Relaxed structures: RbNaS

In RbNaS, one Na atom in 8 was replaced by Ag, Cd or Pb. All runs used one cell of 24 atoms, in which the atoms and the lattice relaxed.

RbNaS (P4/nmm), relaxed in r2SCAN (VASP):
{"group": "P4/nmm", "origin": 2, "cell": {"a": 4.69, "c": 7.556}, "sites": [["Na", "2a", 0.25, 0.75, 0], ["Rb", "2c", 0.25, 0.25, 0.3504], ["S", "2c", 0.25, 0.25, 0.7956]]}

RbNaS (P4/nmm), relaxed in OFR2 (VASP):
{"group": "P4/nmm", "origin": 2, "cell": {"a": 4.628, "c": 7.508}, "sites": [["Na", "2a", 0.25, 0.75, 0], ["Rb", "2c", 0.25, 0.25, 0.3515], ["S", "2c", 0.25, 0.25, 0.7927]]}

Ag substituting for Na in RbNaS (P4/nmm), 1 in 8, relaxed in r2SCAN (VASP):
{"group": "I-4m2", "cell": {"a": 9.313, "c": 15.126}, "sites": [["Ag", "2a", 0, 0, 0], ["Na", "2b", 0, 0, 0.5], ["Na", "4f", 0, 0.5, 0.5005], ["Na", "8g", 0.2464, 0.2464, 0], ["Rb", "8i", 0, 0.2475, 0.3257], ["Rb", "8i", 0, 0.2488, 0.8253], ["S", "8i", 0, 0.2447, 0.1021], ["S", "8i", 0, 0.25, 0.6017]]}

Ag substituting for Na in RbNaS (P4/nmm), 1 in 8, relaxed in PBEsol (VASP):
{"group": "I-4m2", "cell": {"a": 9.227, "c": 15.069}, "sites": [["Ag", "2a", 0, 0, 0], ["Na", "2b", 0, 0, 0.5], ["Na", "4f", 0, 0.5, 0.5001], ["Na", "8g", 0.2468, 0.2468, 0], ["Rb", "8i", 0, 0.2467, 0.3246], ["Rb", "8i", 0, 0.2493, 0.8254], ["S", "8i", 0, 0.242, 0.1029], ["S", "8i", 0, 0.2496, 0.6038]]}

Ag substituting for Na in RbNaS (P4/nmm), 1 in 8, relaxed in OFR2 (VASP):
{"group": "I-4m2", "cell": {"a": 9.197, "c": 15.021}, "sites": [["Ag", "2a", 0, 0, 0], ["Na", "2b", 0, 0, 0.5], ["Na", "4f", 0, 0.5, 0.5009], ["Na", "8g", 0.2465, 0.2465, 0], ["Rb", "8i", 0, 0.2476, 0.3251], ["Rb", "8i", 0, 0.249, 0.8248], ["S", "8i", 0, 0.2443, 0.103], ["S", "8i", 0, 0.2498, 0.603]]}

Cd substituting for Na in RbNaS (P4/nmm), 1 in 8, relaxed in r2SCAN (VASP):
{"group": "I-4m2", "cell": {"a": 9.386, "c": 15.304}, "sites": [["Cd", "2a", 0, 0, 0], ["Na", "2b", 0, 0, 0.5], ["Na", "4f", 0, 0.5, 0.0003], ["Na", "8g", 0.2482, 0.2482, 0], ["Rb", "8i", 0, 0.2469, 0.3256], ["Rb", "8i", 0, 0.2515, 0.8234], ["S", "8i", 0, 0.2509, 0.1043], ["S", "8i", 0, 0.2513, 0.6009]]}

Cd substituting for Na in RbNaS (P4/nmm), 1 in 8, relaxed in PBEsol (VASP):
{"group": "I-4m2", "cell": {"a": 9.311, "c": 15.257}, "sites": [["Cd", "2a", 0, 0, 0], ["Na", "2b", 0, 0, 0.5], ["Na", "4f", 0, 0.5, 0.0004], ["Na", "8g", 0.2493, 0.2493, 0], ["Rb", "8i", 0, 0.2454, 0.3238], ["Rb", "8i", 0, 0.253, 0.8238], ["S", "8i", 0, 0.2453, 0.1036], ["S", "8i", 0, 0.2507, 0.6034]]}

Cd substituting for Na in RbNaS (P4/nmm), 1 in 8, relaxed in OFR2 (VASP):
{"group": "I-4m2", "cell": {"a": 9.265, "c": 15.185}, "sites": [["Cd", "2a", 0, 0, 0], ["Na", "2b", 0, 0, 0.5], ["Na", "4f", 0, 0.5, 0.0013], ["Na", "8g", 0.2474, 0.2474, 0], ["Rb", "8i", 0, 0.2463, 0.3253], ["Rb", "8i", 0, 0.252, 0.8228], ["S", "8i", 0, 0.2496, 0.1058], ["S", "8i", 0, 0.2517, 0.6019]]}

Pb substituting for Na in RbNaS (P4/nmm), 1 in 8, spin-polarized, relaxed in r2SCAN (VASP):
{"group": "I-4m2", "cell": {"a": 9.358, "c": 15.699}, "sites": [["Na", "2b", 0, 0, 0.5], ["Na", "4f", 0, 0.5, 0.0038], ["Na", "8g", 0.2477, 0.2477, 0], ["Pb", "2a", 0, 0, 0], ["Rb", "8i", 0, 0.2468, 0.3267], ["Rb", "8i", 0, 0.2541, 0.8193], ["S", "8i", 0, 0.2543, 0.5987], ["S", "8i", 0, 0.2579, 0.1143]]}

Pb substituting for Na in RbNaS (P4/nmm), 1 in 8, spin-polarized, relaxed in PBEsol (VASP):
{"group": "I-4m2", "cell": {"a": 9.355, "c": 15.465}, "sites": [["Na", "2b", 0, 0, 0.5], ["Na", "4f", 0, 0.5, 0.0004], ["Na", "8g", 0.249, 0.249, 0.5], ["Pb", "2a", 0, 0, 0], ["Rb", "8i", 0, 0.2477, 0.3245], ["Rb", "8i", 0, 0.255, 0.8206], ["S", "8i", 0, 0.2521, 0.6026], ["S", "8i", 0, 0.2574, 0.1098]]}
